Relaxed structures: Ba2ScNbO6

A uniaxial stress strained Ba2ScNbO6 along [110]. Positive strain is tensile. The atoms and the rest of the lattice relaxed, so that the only stress is the imposed one.

Ba2ScNbO6 (P4/mmm), -0.5% uniaxial strain along [110], relaxed in r2SCAN (VASP):
{"group": "Cmmm", "cell": {"a": 5.792, "b": 5.829, "c": 8.314}, "sites": [["Ba", "4k", 0, 0, 0.2694], ["Nb", "2b", 0, 0.5, 0], ["O", "4e", 0.25, 0.25, 0], ["O", "4f", 0.25, 0.25, 0.5], ["O", "4l", 0, 0.5, 0.2334], ["Sc", "2c", 0, 0.5, 0.5]]}

Ba2ScNbO6 (P4/mmm), -0.5% uniaxial strain along [110], relaxed in PBE (GPAW):
{"group": "Cmmm", "cell": {"a": 5.822, "b": 5.858, "c": 8.373}, "sites": [["Ba", "4k", 0, 0, 0.2691], ["Nb", "2b", 0, 0.5, 0], ["O", "4e", 0.25, 0.25, 0], ["O", "4f", 0.25, 0.25, 0.5], ["O", "4l", 0, 0.5, 0.2327], ["Sc", "2c", 0, 0.5, 0.5]]}

Ba2ScNbO6 (P4/mmm), +0.5% uniaxial strain along [110], relaxed in r2SCAN (VASP):
{"group": "Cmmm", "cell": {"a": 5.813, "b": 5.85, "c": 8.295}, "sites": [["Ba", "4k", 0, 0, 0.2693], ["Nb", "2b", 0, 0.5, 0], ["O", "4e", 0.25, 0.25, 0], ["O", "4f", 0.25, 0.25, 0.5], ["O", "4l", 0, 0.5, 0.2335], ["Sc", "2c", 0, 0.5, 0.5]]}

Ba2ScNbO6 (P4/mmm), +0.5% uniaxial strain along [110], relaxed in PBE (GPAW):
{"group": "Cmmm", "cell": {"a": 5.844, "b": 5.88, "c": 8.352}, "sites": [["Ba", "4k", 0, 0, 0.269], ["Nb", "2b", 0, 0.5, 0], ["O", "4e", 0.25, 0.25, 0], ["O", "4f", 0.25, 0.25, 0.5], ["O", "4l", 0, 0.5, 0.2329], ["Sc", "2c", 0, 0.5, 0.5]]}

Ba2ScNbO6 (P4/mmm), +1% uniaxial strain along [110], relaxed in r2SCAN (VASP):
{"group": "Cmmm", "cell": {"a": 5.806, "b": 5.879, "c": 8.286}, "sites": [["Ba", "4k", 0, 0, 0.2693], ["Nb", "2b", 0, 0.5, 0], ["O", "4e", 0.25, 0.25, 0], ["O", "4f", 0.25, 0.25, 0.5], ["O", "4l", 0, 0.5, 0.2336], ["Sc", "2c", 0, 0.5, 0.5]]}

Ba2ScNbO6 (P4/mmm), +1% uniaxial strain along [110], relaxed in PBE (GPAW):
{"group": "Cmmm", "cell": {"a": 5.837, "b": 5.909, "c": 8.342}, "sites": [["Ba", "4k", 0, 0, 0.269], ["Nb", "2b", 0, 0.5, 0], ["O", "4e", 0.25, 0.25, 0], ["O", "4f", 0.25, 0.25, 0.5], ["O", "4l", 0, 0.5, 0.233], ["Sc", "2c", 0, 0.5, 0.5]]}

Ba2ScNbO6 (P4/mmm), +1% uniaxial strain along [110], other dimensions held, relaxed in r2SCAN (VASP):
{"group": "Cmmm", "cell": {"a": 5.821, "b": 5.879, "c": 8.305}, "sites": [["Ba", "4k", 0, 0, 0.2693], ["Nb", "2b", 0, 0.5, 0], ["O", "4e", 0.25, 0.25, 0], ["O", "4f", 0.25, 0.25, 0.5], ["O", "4l", 0, 0.5, 0.2333], ["Sc", "2c", 0, 0.5, 0.5]]}

Ba2ScNbO6 (P4/mmm), +1% uniaxial strain along [110], other dimensions held, relaxed in PBE (GPAW):
{"group": "Cmmm", "cell": {"a": 5.851, "b": 5.909, "c": 8.363}, "sites": [["Ba", "4k", 0, 0, 0.269], ["Nb", "2b", 0, 0.5, 0], ["O", "4e", 0.25, 0.25, 0], ["O", "4f", 0.25, 0.25, 0.5], ["O", "4l", 0, 0.5, 0.2327], ["Sc", "2c", 0, 0.5, 0.5]]}
